Hexagonal BaTiGa4 from first principles

BaTiGa4 was built from SrTiGa4 (P6/mmm; itself made from YGa2 by substitution) by replacing Sr by Ba.

Method
GPAW relaxed the cell in PBEsol, with GPAW's PBE PAW data sets, plane waves to 550 eV, Gaussian smearing of 0.1 eV. That geometry also served for r2SCAN (our DFT code). A copy was also relaxed with the machine-learned potential PET-OMat-S.

Computing times, on virtual CPUs of a shared Intel Xeon (Granite Rapids) server
Method | k-points | One run
PBEsol (GPAW) | 10×10×5 | 2.3 min on 2 CPUs
r2SCAN (our DFT code) | 10×10×5 | not given
PET-OMat-S | n/a | under 1 s on 1 CPU
One run is the wall time to compute the 6-atom cell from scratch, at fixed geometry with those k-points, plus any analysis of its bands, orbitals and charges, which differs between methods.

A machine-learned potential finds that this structure, once disturbed, distorts and gains at least 41 meV per atom. Relaxed with PBEsol (our DFT code) in place of PBEsol (GPAW), this cell has proportions that differ by 3%, so its geometry is uncertain. The density of states is a broadened average over interpolated bands, and can be 20% or more from the value at the Fermi level itself. The spins were started parallel, and another order may lie lower.

Structure
data_BaTiGa4
_symmetry_space_group_name_H-M 'P6/mmm'
_symmetry_Int_Tables_number 191
_cell_length_a 4.313
_cell_length_b 4.313
_cell_length_c 7.853
_cell_angle_alpha 90
_cell_angle_beta 90
_cell_angle_gamma 120
loop_
_atom_site_label
_atom_site_fract_x
_atom_site_fract_y
_atom_site_fract_z
Ti1 0 0 0
Ga1 0.3333 0.6667 0.1896
Ba1 0 0 0.5

Properties
Property | PBEsol | PET-OMat-S | r2SCAN
Formation energy (eV/atom) | −0.318 | −0.288 | n/a
Spin moment per atom (μB) | 0.18 | n/a | 0.33
Volume per atom (Å³) | 21.08 | 22.19 | n/a
Bulk modulus (GPa) | n/a | 53 | n/a
Density of states at E_F (states/eV per atom) | 0.89 | n/a | 0.43

It has no band gap in PBEsol, and the states at the Fermi level are mainly Ti d.

Stability
At 0 K, PET-OMat-S finds it unstable, with imaginary vibration at the zone centre (down to 74i cm⁻¹).